Relaxed structures: MoN

In MoN, one N atom in 18 was replaced by H or Br. All runs used one cell of 36 atoms, in which the atoms and the lattice relaxed.

MoN (started in P3m1), relaxed in HISS:
{"group": "P-6m2", "cell": {"a": 2.829, "c": 2.811}, "sites": [["Mo", "1b", 0, 0, 0.5], ["N", "1e", "2/3", "1/3", 0]]}

H substituting for N in MoN (P3m1), 1 in 18, relaxed in r2SCAN:
{"group": "R3m", "cell": {"a": 8.581, "c": 16.985}, "sites": [["H", "3a", 0, 0, 0.9717], ["Mo", "9b", 0.1097, 0.5549, 0.2224], ["Mo", "9b", 0.1106, 0.5553, 0.3892], ["Mo", "9b", 0.1106, 0.2213, 0.8898], ["Mo", "9b", 0.1108, 0.2215, 0.3887], ["Mo", "9b", 0.111, 0.2221, 0.0549], ["Mo", "9b", 0.1111, 0.2221, 0.2219], ["N", "3a", 0, 0, 0.1356], ["N", "3a", 0, 0, 0.3037], ["N", "3a", 0, 0, 0.4712], ["N", "3a", 0, 0, 0.6391], ["N", "3a", 0, 0, 0.8083], ["N", "18c", 0.0004, 0.3356, 0.6391], ["N", "18c", 0.0012, 0.3341, 0.4725]]}

H substituting for N in MoN (P3m1), 1 in 18, relaxed in PBEsol:
{"group": "R3m", "cell": {"a": 8.531, "c": 16.885}, "sites": [["H", "3a", 0, 0, 0.9719], ["Mo", "9b", 0.1099, 0.555, 0.2224], ["Mo", "9b", 0.1106, 0.5553, 0.3892], ["Mo", "9b", 0.1108, 0.2216, 0.3886], ["Mo", "9b", 0.1108, 0.5554, 0.7218], ["Mo", "9b", 0.1109, 0.2217, 0.8895], ["Mo", "9b", 0.1111, 0.2222, 0.222], ["N", "3a", 0, 0, 0.1357], ["N", "3a", 0, 0, 0.3039], ["N", "3a", 0, 0, 0.4715], ["N", "3a", 0, 0, 0.6393], ["N", "3a", 0, 0, 0.8083], ["N", "18c", 0.0006, 0.3358, 0.6391], ["N", "18c", 0.001, 0.3339, 0.4724]]}

H substituting for N in MoN (P3m1), 1 in 18, relaxed in HSE06:
{"group": "R3m", "cell": {"a": 8.517, "c": 16.858}, "sites": [["H", "3a", 0, 0, 0.9704], ["Mo", "9b", 0.1097, 0.5548, 0.2224], ["Mo", "9b", 0.1106, 0.5553, 0.3893], ["Mo", "9b", 0.1108, 0.2215, 0.8899], ["Mo", "9b", 0.1108, 0.2215, 0.3887], ["Mo", "9b", 0.111, 0.5555, 0.8886], ["Mo", "9b", 0.1111, 0.5555, 0.7217], ["N", "3a", 0, 0, 0.135], ["N", "3a", 0, 0, 0.303], ["N", "3a", 0, 0, 0.4708], ["N", "3a", 0, 0, 0.6389], ["N", "3a", 0, 0, 0.8085], ["N", "18c", 0.0002, 0.3355, 0.6393], ["N", "18c", 0.0013, 0.3342, 0.4727]]}

H substituting for N in MoN (P3m1), 1 in 18, relaxed in HISS:
{"group": "R3m", "cell": {"a": 8.491, "c": 16.787}, "sites": [["H", "3a", 0, 0, 0.9693], ["Mo", "9b", 0.1098, 0.5549, 0.2223], ["Mo", "9b", 0.1106, 0.5553, 0.3893], ["Mo", "9b", 0.1107, 0.2213, 0.89], ["Mo", "9b", 0.1107, 0.2215, 0.3888], ["Mo", "9b", 0.1108, 0.5554, 0.8886], ["Mo", "9b", 0.111, 0.2219, 0.0551], ["N", "3a", 0, 0, 0.135], ["N", "3a", 0, 0, 0.3033], ["N", "3a", 0, 0, 0.4712], ["N", "3a", 0, 0, 0.6393], ["N", "3a", 0, 0, 0.8088], ["N", "18c", 0.0014, 0.3346, 0.4726], ["N", "18c", 0.0021, 0.3333, 0.9726]]}

Br substituting for N in MoN (P3m1), 1 in 18, relaxed in r2SCAN:
{"group": "R3m", "cell": {"a": 8.708, "c": 17.287}, "sites": [["Br", "3a", 0, 0, 0.9715], ["Mo", "9b", 0.0843, 0.5422, 0.728], ["Mo", "9b", 0.0861, 0.543, 0.5485], ["Mo", "9b", 0.1067, 0.5533, 0.0559], ["Mo", "9b", 0.1094, 0.2188, 0.5552], ["Mo", "9b", 0.1099, 0.5549, 0.8907], ["Mo", "9b", 0.1101, 0.5551, 0.388], ["N", "3a", 0, 0, 0.1459], ["N", "3a", 0, 0, 0.3056], ["N", "3a", 0, 0, 0.4718], ["N", "3a", 0, 0, 0.6335], ["N", "3a", 0, 0, 0.7937], ["N", "18c", 0.0029, 0.3292, 0.4733], ["N", "18c", 0.0046, 0.3334, 0.3066]]}

Br substituting for N in MoN (P3m1), 1 in 18, relaxed in PBEsol:
{"group": "R3m", "cell": {"a": 8.65, "c": 17.187}, "sites": [["Br", "3a", 0, 0, 0.9719], ["Mo", "9b", 0.086, 0.543, 0.7279], ["Mo", "9b", 0.088, 0.544, 0.5487], ["Mo", "9b", 0.1078, 0.5539, 0.056], ["Mo", "9b", 0.11, 0.22, 0.5553], ["Mo", "9b", 0.11, 0.555, 0.8907], ["Mo", "9b", 0.1105, 0.5552, 0.3878], ["N", "3a", 0, 0, 0.1451], ["N", "3a", 0, 0, 0.3058], ["N", "3a", 0, 0, 0.4726], ["N", "3a", 0, 0, 0.6348], ["N", "3a", 0, 0, 0.7951], ["N", "18c", 0.0003, 0.3378, 0.973], ["N", "18c", 0.0029, 0.3297, 0.4729]]}

Br substituting for N in MoN (P3m1), 1 in 18, relaxed in HSE06:
{"group": "R3m", "cell": {"a": 8.644, "c": 17.156}, "sites": [["Br", "3a", 0, 0, 0.9709], ["Mo", "9b", 0.0841, 0.5421, 0.7277], ["Mo", "9b", 0.0849, 0.5425, 0.5485], ["Mo", "9b", 0.1056, 0.5528, 0.0559], ["Mo", "9b", 0.1087, 0.5543, 0.3885], ["Mo", "9b", 0.109, 0.218, 0.5552], ["Mo", "9b", 0.109, 0.5545, 0.8905], ["N", "3a", 0, 0, 0.1445], ["N", "3a", 0, 0, 0.3034], ["N", "3a", 0, 0, 0.4689], ["N", "3a", 0, 0, 0.6319], ["N", "3a", 0, 0, 0.793], ["N", "18c", 0.003, 0.3282, 0.4741], ["N", "18c", 0.0046, 0.3336, 0.3073]]}

Br substituting for N in MoN (P3m1), 1 in 18, relaxed in HISS:
{"group": "R3m", "cell": {"a": 8.629, "c": 17.073}, "sites": [["Br", "3a", 0, 0, 0.9684], ["Mo", "9b", 0.0811, 0.5406, 0.5462], ["Mo", "9b", 0.083, 0.5415, 0.727], ["Mo", "9b", 0.1016, 0.2032, 0.5557], ["Mo", "9b", 0.1044, 0.5522, 0.0548], ["Mo", "9b", 0.1054, 0.5527, 0.3915], ["Mo", "9b", 0.1072, 0.5536, 0.8895], ["N", "3a", 0, 0, 0.1418], ["N", "3a", 0, 0, 0.3011], ["N", "3a", 0, 0, 0.4633], ["N", "3a", 0, 0, 0.6411], ["N", "3a", 0, 0, 0.7972], ["N", "18c", 0.004, 0.3244, 0.4746], ["N", "18c", 0.0053, 0.3353, 0.3076]]}
